Relaxed structures: HfZrO4

Hydrostatic pressure was applied to HfZrO4. The atoms and the lattice relaxed at each pressure.

HfZrO4 (Pc), at 2.5 GPa, relaxed in PBEsol (GPAW) (doubtful):
{"group": "Pc", "cell": {"a": 5.076, "b": 5.194, "c": 5.226, "beta": 99.29}, "sites": [["Hf", "2a", 0.2791, 0.292, 0.7077], ["O", "2a", 0.0761, 0.4029, 0.333], ["O", "2a", 0.4449, 0.0082, 0.9823], ["O", "2a", 0.5529, 0.4899, 0.0168], ["O", "2a", 0.9234, 0.0985, 0.6696], ["Zr", "2a", 0.7236, 0.2076, 0.2904]]}

HfZrO4 (Pc), at 5 GPa, relaxed in PBEsol (GPAW) (doubtful):
{"group": "Pc", "cell": {"a": 5.04, "b": 5.194, "c": 5.173, "beta": 98.87}, "sites": [["Hf", "2a", 0.2792, 0.2912, 0.7084], ["O", "2a", 0.0813, 0.3934, 0.3249], ["O", "2a", 0.4437, 0.0094, 0.9843], ["O", "2a", 0.5542, 0.489, 0.0149], ["O", "2a", 0.9181, 0.1079, 0.6778], ["Zr", "2a", 0.7235, 0.2084, 0.2897]]}

HfZrO4 (Pc), at 10 GPa, relaxed in PBEsol (GPAW) (doubtful):
{"group": "Pc", "cell": {"a": 4.975, "b": 5.19, "c": 5.069, "beta": 97.89}, "sites": [["Hf", "2a", 0.2785, 0.2897, 0.7105], ["O", "2a", 0.0904, 0.3781, 0.3113], ["O", "2a", 0.4423, 0.011, 0.9877], ["O", "2a", 0.5559, 0.4878, 0.0114], ["O", "2a", 0.9089, 0.1232, 0.6919], ["Zr", "2a", 0.724, 0.21, 0.2873]]}
